Computed properties of CaSrGaSi (Amm2)

CaSrGaSi was derived from CaLaGaSi (Amm2) by replacing La by Sr.

Method
The geometry is from r2SCAN (our DFT code, 500 eV cutoff) under symmetry constraints. Values from PBEsol (our DFT code) follow a separate relaxation.

Computing times, on virtual CPUs of a shared AMD EPYC server
Method | k-points | One run
r2SCAN (our DFT code) | 9×9×9 | 54 s on 1 CPU
PBEsol (our DFT code) | 9×9×9 | 46 s on 1 CPU
SCAN (GPAW) | 9×9×9 | not given
mBEEF (VASP) | 9×9×9 | not given
HSE06 (our DFT code) | 7×7×7 | 43 s on 4 CPUs
HSE03 (our DFT code) | 7×7×7 | 40 s on 4 CPUs
One run is the wall time to compute the 4-atom cell from scratch, at fixed geometry with those k-points, plus any analysis of its bands, orbitals and charges, which differs between methods.

The plasma energy is the unscreened one, from the bands' slopes on the Fermi surface, which was sampled on a fine grid of its own, and not on the k-mesh. It is not the plasmon's energy, which is shifted by transitions between bands. Among metals that have been measured, Drude fits to optical data mostly come within 10% of such values for simple and noble metals. They are up to about 40% lower for transition metals and their compounds, and lower still for strongly correlated ones. The mean over directions is a root mean square. The resistivity is only the part that phonons cause in a perfect, ordered crystal, by the Boltzmann equation with harmonic phonons and no thermal expansion. In tests, half of 74 compounds measured 1.1 to 2 times r2SCAN's value, or 1.2 to 2.1 times PBEsol's, in part from their defects. A quarter measured more, carbides often several times as much, and a few about a third less than was computed. The mean over directions is the inverse of the mean conductivity, and is near a polycrystal's value.

Structure
data_CaSrGaSi
_symmetry_space_group_name_H-M 'Amm2'
_symmetry_Int_Tables_number 38
_cell_length_a 4.155
_cell_length_b 4.57
_cell_length_c 11.502
_cell_angle_alpha 90
_cell_angle_beta 90
_cell_angle_gamma 90
loop_
_atom_site_label
_atom_site_fract_x
_atom_site_fract_y
_atom_site_fract_z
Si1 0 0 0.3009
Ca1 0 0 0.9972
Ga1 0.5 0 0.4292
Sr1 0.5 0 0.7188

Properties
Method | Formation energy (eV/atom) | Volume per atom (Å³) | Resistivity from phonons at 300 K (mean over directions), in μΩ cm | Drude plasma energy (mean over directions), in eV
r2SCAN | −0.563 | 27.30 | 46.3 | 2.38
PBEsol | −0.506 | 26.45 | 51.6 | 2.30

It has no band gap in r2SCAN. It has none in HSE06 or HSE03 either.

Stability
At 0 K, r2SCAN finds no imaginary vibration in a supercell of 108 atoms.